Relaxed structures: MgSiAs2

In MgSiAs2, one Si atom in 8 was replaced by Mn, Te or Au. All runs used one cell of 32 atoms, in which the atoms and the lattice relaxed.

Mn substituting for Si in MgSiAs2 (I-42d), 1 in 8, spin-polarized, relaxed in r2SCAN:
{"group": "I-4", "cell": {"a": 8.375, "c": 21.467}, "sites": [["As", "8g", 0.0137, 0.2347, 0.4393], ["As", "8g", 0.0166, 0.731, 0.1875], ["As", "8g", 0.0204, 0.2296, 0.9365], ["As", "8g", 0.0248, 0.737, 0.6866], ["Mg", "4e", 0, 0, 0.2498], ["Mg", "4f", 0, 0.5, 0.5031], ["Mg", "8g", 0.2472, 0.2512, 0.626], ["Mn", "2d", 0, 0.5, 0.75], ["Si", "2a", 0, 0, 0], ["Si", "2b", 0, 0, 0.5], ["Si", "2c", 0, 0.5, 0.25], ["Si", "8g", 0.244, 0.2532, 0.376]]}

Mn substituting for Si in MgSiAs2 (I-42d), 1 in 8, spin-polarized, relaxed in PBEsol:
{"group": "I-4", "cell": {"a": 8.399, "c": 21.118}, "sites": [["As", "8g", 0.0122, 0.2334, 0.4381], ["As", "8g", 0.016, 0.7315, 0.1877], ["As", "8g", 0.0196, 0.2303, 0.9365], ["As", "8g", 0.0285, 0.7311, 0.6894], ["Mg", "4e", 0, 0, 0.2506], ["Mg", "4f", 0, 0.5, 0.5019], ["Mg", "8g", 0.2436, 0.2531, 0.6282], ["Mn", "2d", 0, 0.5, 0.75], ["Si", "2a", 0, 0, 0], ["Si", "2b", 0, 0, 0.5], ["Si", "2c", 0, 0.5, 0.25], ["Si", "8g", 0.2449, 0.2538, 0.3759]]}

Mn substituting for Si in MgSiAs2 (I-42d), 1 in 8, spin-polarized, relaxed in r2SCAN+rVV10:
{"group": "I-4", "cell": {"a": 8.363, "c": 21.334}, "sites": [["As", "8g", 0.0134, 0.2347, 0.4392], ["As", "8g", 0.0164, 0.731, 0.1875], ["As", "8g", 0.0203, 0.2297, 0.9364], ["As", "8g", 0.025, 0.737, 0.6868], ["Mg", "4e", 0, 0, 0.2497], ["Mg", "4f", 0, 0.5, 0.5031], ["Mg", "8g", 0.2468, 0.2514, 0.6262], ["Mn", "2d", 0, 0.5, 0.75], ["Si", "2a", 0, 0, 0], ["Si", "2b", 0, 0, 0.5], ["Si", "2c", 0, 0.5, 0.25], ["Si", "8g", 0.244, 0.2533, 0.376]]}

Te substituting for Si in MgSiAs2 (I-42d), 1 in 8, relaxed in r2SCAN:
{"group": "I-4", "cell": {"a": 8.4, "c": 21.944}, "sites": [["As", "8g", 0.0153, 0.2411, 0.4442], ["As", "8g", 0.018, 0.7293, 0.1871], ["As", "8g", 0.0191, 0.7662, 0.6754], ["As", "8g", 0.0225, 0.2254, 0.9356], ["Mg", "4e", 0, 0, 0.2475], ["Mg", "4f", 0, 0.5, 0.5098], ["Mg", "8g", 0.2425, 0.254, 0.1205], ["Si", "2a", 0, 0, 0], ["Si", "2b", 0, 0, 0.5], ["Si", "2c", 0, 0.5, 0.25], ["Si", "8g", 0.2382, 0.2577, 0.3788], ["Te", "2d", 0, 0.5, 0.75]]}

Te substituting for Si in MgSiAs2 (I-42d), 1 in 8, relaxed in PBEsol:
{"group": "I-4", "cell": {"a": 8.416, "c": 21.721}, "sites": [["As", "8g", 0.016, 0.2415, 0.4447], ["As", "8g", 0.018, 0.7288, 0.187], ["As", "8g", 0.0183, 0.7663, 0.6756], ["As", "8g", 0.0227, 0.2246, 0.9352], ["Mg", "4e", 0, 0, 0.2466], ["Mg", "4f", 0, 0.5, 0.5112], ["Mg", "8g", 0.2421, 0.2548, 0.12], ["Si", "2a", 0, 0, 0], ["Si", "2b", 0, 0, 0.5], ["Si", "2c", 0, 0.5, 0.25], ["Si", "8g", 0.2379, 0.2576, 0.3787], ["Te", "2d", 0, 0.5, 0.75]]}

Te substituting for Si in MgSiAs2 (I-42d), 1 in 8, relaxed in r2SCAN+rVV10:
{"group": "I-4", "cell": {"a": 8.385, "c": 21.82}, "sites": [["As", "8g", 0.0151, 0.2415, 0.4443], ["As", "8g", 0.0179, 0.7292, 0.1871], ["As", "8g", 0.0188, 0.7667, 0.6755], ["As", "8g", 0.0224, 0.2254, 0.9355], ["Mg", "4e", 0, 0, 0.247], ["Mg", "4f", 0, 0.5, 0.5102], ["Mg", "8g", 0.2425, 0.2541, 0.1205], ["Si", "2a", 0, 0, 0], ["Si", "2b", 0, 0, 0.5], ["Si", "2c", 0, 0.5, 0.25], ["Si", "8g", 0.238, 0.2577, 0.3788], ["Te", "2d", 0, 0.5, 0.75]]}

Au substituting for Si in MgSiAs2 (I-42d), 1 in 8, relaxed in r2SCAN:
{"group": "I-4", "cell": {"a": 8.379, "c": 21.567}, "sites": [["As", "8g", 0.0132, 0.2358, 0.4405], ["As", "8g", 0.0166, 0.7291, 0.1869], ["As", "8g", 0.0215, 0.748, 0.685], ["As", "8g", 0.0229, 0.229, 0.936], ["Au", "2d", 0, 0.5, 0.75], ["Mg", "4e", 0, 0, 0.2464], ["Mg", "4f", 0, 0.5, 0.5047], ["Mg", "8g", 0.2485, 0.7494, 0.8754], ["Si", "2a", 0, 0, 0], ["Si", "2b", 0, 0, 0.5], ["Si", "2c", 0, 0.5, 0.25], ["Si", "8g", 0.2409, 0.2528, 0.3758]]}

Au substituting for Si in MgSiAs2 (I-42d), 1 in 8, relaxed in PBEsol:
{"group": "I-4", "cell": {"a": 8.395, "c": 21.374}, "sites": [["As", "8g", 0.0133, 0.2363, 0.4407], ["As", "8g", 0.0164, 0.7291, 0.1869], ["As", "8g", 0.0213, 0.7464, 0.6853], ["As", "8g", 0.023, 0.2284, 0.9357], ["Au", "2d", 0, 0.5, 0.75], ["Mg", "4e", 0, 0, 0.2464], ["Mg", "4f", 0, 0.5, 0.5055], ["Mg", "8g", 0.249, 0.749, 0.8754], ["Si", "2a", 0, 0, 0], ["Si", "2b", 0, 0, 0.5], ["Si", "2c", 0, 0.5, 0.25], ["Si", "8g", 0.2407, 0.2527, 0.3758]]}

Au substituting for Si in MgSiAs2 (I-42d), 1 in 8, relaxed in r2SCAN+rVV10:
{"group": "I-4", "cell": {"a": 8.368, "c": 21.427}, "sites": [["As", "8g", 0.013, 0.236, 0.4405], ["As", "8g", 0.0164, 0.7289, 0.1868], ["As", "8g", 0.0215, 0.7484, 0.6853], ["As", "8g", 0.0228, 0.2291, 0.9359], ["Au", "2d", 0, 0.5, 0.75], ["Mg", "4e", 0, 0, 0.2459], ["Mg", "4f", 0, 0.5, 0.5048], ["Mg", "8g", 0.2485, 0.749, 0.8753], ["Si", "2a", 0, 0, 0], ["Si", "2b", 0, 0, 0.5], ["Si", "2c", 0, 0.5, 0.25], ["Si", "8g", 0.2408, 0.2527, 0.3758]]}
